Relaxed structures: Sc4CuSeS2

In Sc4CuSeS2, a fraction x of the Cu atoms was replaced by Zn. Every composition used one cell of 16 atoms with 2 of these sites, and the atoms and the lattice relaxed.

Sc8ZnCuSe2S4 (C2/m), relaxed in PBEsol (VASP):
{"group": "C2/m", "cell": {"a": 12.828, "b": 7.293, "c": 7.58, "beta": 125.17}, "sites": [["Cu", "2b", 0, 0.5, 0], ["S", "2c", 0, 0, 0.5], ["S", "2d", 0, 0.5, 0.5], ["S", "4f", 0.25, 0.25, 0.5], ["Sc", "4i", 0.2458, 0.5, 0.7329], ["Sc", "4i", 0.2485, 0, 0.7356], ["Sc", "8j", 0.0045, 0.2516, 0.2635], ["Se", "4e", 0.25, 0.25, 0], ["Zn", "2a", 0, 0, 0]]}

Sc4ZnSeS2 (P2/m), relaxed in r2SCAN (VASP):
{"group": "P2/m", "cell": {"a": 6.575, "b": 3.685, "c": 6.623, "beta": 108.28}, "sites": [["S", "1f", 0, 0.5, 0.5], ["S", "1g", 0.5, 0, 0.5], ["Sc", "2m", 0.2374, 0, 0.7406], ["Sc", "2n", 0.2519, 0.5, 0.2592], ["Se", "1e", 0.5, 0.5, 0], ["Zn", "1a", 0, 0, 0]]}

Sc4ZnSeS2 (P2/m), relaxed in PBEsol (VASP):
{"group": "P2/m", "cell": {"a": 6.447, "b": 3.645, "c": 6.55, "beta": 108.19}, "sites": [["S", "1f", 0, 0.5, 0.5], ["S", "1g", 0.5, 0, 0.5], ["Sc", "2m", 0.2406, 0, 0.734], ["Sc", "2n", 0.2571, 0.5, 0.2654], ["Se", "1e", 0.5, 0.5, 0], ["Zn", "1a", 0, 0, 0]]}
